Computed properties of Rb2GaF5 (P4/mmm)

Rb2GaF5 was derived from K2AlF5 (Cmmm) by replacing Al by Ga, then replacing K by Rb.

How was it computed?
We optimised the atoms and lattice with plane-wave r2SCAN in our DFT code, keeping the symmetry. For comparison we relaxed it with the hybrid HSE06 (our DFT code), PBEsol (our DFT code) and the machine-learned potential PET-MAD-S 1.6.

Computing times, on virtual CPUs of a shared AMD EPYC server
Method | k-points | One run
r2SCAN (our DFT code) | 5×5×7 | 28 s on 1 CPU
PBEsol (our DFT code) | 5×5×7 | 19 s on 1 CPU
r2SCAN+SOC (our DFT code) | 5×5×7 | 50 s on 1 CPU
HSE06 (our DFT code) | 3×3×4 | 30 s on 1 CPU
HISS (our DFT code) | 3×3×4 | 40 s on 1 CPU
PET-MAD-S 1.6 | n/a | 1.6 s on 1 CPU
One run is the wall time to compute the 8-atom cell from scratch, at fixed geometry with those k-points, plus any analysis of its bands, orbitals and charges, which differs between methods. Semilocal runs correct the energies, forces and stresses of HSE06 (our DFT code) and HISS (our DFT code) for a coarse k-mesh, and a single run's time leaves them out.

The HSE06 k-mesh is coarse, which can put its gap about 0.05 eV off.

Where are the atoms?
The crystal is tetragonal (P4/mmm). Its primitive cell in POSCAR format:
Rb2GaF5
1.0
4.3753 -4.3753 0
4.3753 4.3753 0
0 0 3.9122
F Ga Rb
5 1 2
Direct
0.5 0.5 0
0.2864 0.2864 0.5
0.7136 0.7136 0.5
0.7136 0.2864 0.5
0.2864 0.7136 0.5
0.5 0.5 0.5
0 0.5 0
0.5 0 0

Ga has 6 F at 1.87 to 1.96 Å.

What does the calculation predict?
Property | r2SCAN | HSE06 | PBEsol | PET-MAD-S 1.6
Band gap (eV) | 6.66 | 7.84 | 5.73 | n/a
Formation energy (eV/atom) | −3.050 | −2.915 | −2.808 | −3.069
Volume per atom (Å³) | 18.72 | 19.40 | 18.71 | 18.60
Mean static permittivity | 5.4 | n/a | 6.4 | n/a
Bulk modulus (GPa) | n/a | 24 | 25 | 29
Harmonic-mean electron mass (m_e) | 0.567 | 0.560 | 0.570 | n/a
Long-wavelength refractive index | 1.39 | n/a | 1.42 | n/a
Shear modulus (GPa) | n/a | 13 | 14 | 17

In r2SCAN the gap is nearly direct; the valence edge is mainly F p; the conduction edge is mainly Rb s. AK13 in the program VASP disagrees on the harmonic-mean electron mass, giving 1.253 m_e.

What is known of its stability?
At 0 K, r2SCAN finds no imaginary vibration at the zone centre.